Relaxed structures: SrCo2O3

Biaxial strain was applied to SrCo2O3 in the (010) plane. Positive strain is tensile. Indices refer to the conventional cell of the ordered crystal (Cmmm). The atoms and the rest of the lattice relaxed, so that the only stress is the imposed one.

SrCo2O3 (Cmmm), -1.6% biaxial strain in the (010) plane, spin-polarized, relaxed in PBE (VASP):
{"group": "Cmmm", "cell": {"a": 3.773, "b": 11.532, "c": 3.625}, "sites": [["Co", "4i", 0, 0.3387, 0], ["O", "2b", 0, 0.5, 0], ["O", "4i", 0, 0.1753, 0], ["Sr", "2d", 0, 0, 0.5]]}

SrCo2O3 (Cmmm), -0.8% biaxial strain in the (010) plane, spin-polarized, relaxed in PBE (VASP):
{"group": "Cmmm", "cell": {"a": 3.804, "b": 11.466, "c": 3.654}, "sites": [["Co", "4i", 0, 0.3381, 0], ["O", "2b", 0, 0.5, 0], ["O", "4i", 0, 0.1729, 0], ["Sr", "2d", 0, 0, 0.5]]}

SrCo2O3 (Cmmm), +0.8% biaxial strain in the (010) plane, spin-polarized, relaxed in PBE (VASP):
{"group": "Cmmm", "cell": {"a": 3.865, "b": 11.344, "c": 3.713}, "sites": [["Co", "4i", 0, 0.3376, 0], ["O", "2b", 0, 0.5, 0], ["O", "4i", 0, 0.1714, 0], ["Sr", "2d", 0, 0, 0.5]]}

SrCo2O3 (Cmmm), +1.6% biaxial strain in the (010) plane, spin-polarized, relaxed in PBE (VASP):
{"group": "Cmmm", "cell": {"a": 3.896, "b": 11.29, "c": 3.743}, "sites": [["Co", "4i", 0, 0.3374, 0], ["O", "2b", 0, 0.5, 0], ["O", "4i", 0, 0.1709, 0], ["Sr", "2d", 0, 0, 0.5]]}

SrCo2O3 (Cmmm), +1.6% biaxial strain in the (010) plane, other dimensions held, spin-polarized, relaxed in PBE (VASP):
{"group": "Cmmm", "cell": {"a": 3.896, "b": 11.402, "c": 3.743}, "sites": [["Co", "4i", 0, 0.3376, 0], ["O", "2b", 0, 0.5, 0], ["O", "4i", 0, 0.1719, 0], ["Sr", "2d", 0, 0, 0.5]]}
